Relaxed structures: WS2

Shear strain was applied to WS2 between [11-20] and [0001]. The strain is the decrease of the right angle between them, in hundredths of a radian. Only the atoms relaxed in the strained cells.

WS2 (P63/mmc), +1.5% shear strain between [11-20] and [0001], relaxed in PBE+D3(BJ) (VASP):
{"group": "C2/c", "cell": {"a": 3.154, "b": 5.462, "c": 12.131, "beta": 90.86}, "sites": [["S", "8f", 0.0071, 0.3339, 0.3798], ["W", "4e", 0, 0.3328, 0.75]]}

WS2 (P63/mmc), +3% shear strain between [11-20] and [0001], relaxed in PBE+D3(BJ) (VASP):
{"group": "C2/c", "cell": {"a": 3.154, "b": 5.462, "c": 12.132, "beta": 91.72}, "sites": [["S", "8f", 0.0142, 0.3359, 0.3798], ["W", "4e", 0, 0.3308, 0.75]]}

WS2 (P63/mmc), +4.5% shear strain between [11-20] and [0001], relaxed in PBE+D3(BJ) (VASP):
{"group": "C2/c", "cell": {"a": 3.154, "b": 5.462, "c": 12.133, "beta": 92.58}, "sites": [["S", "8f", 0.0214, 0.3389, 0.3798], ["W", "4e", 0, 0.3277, 0.75]]}
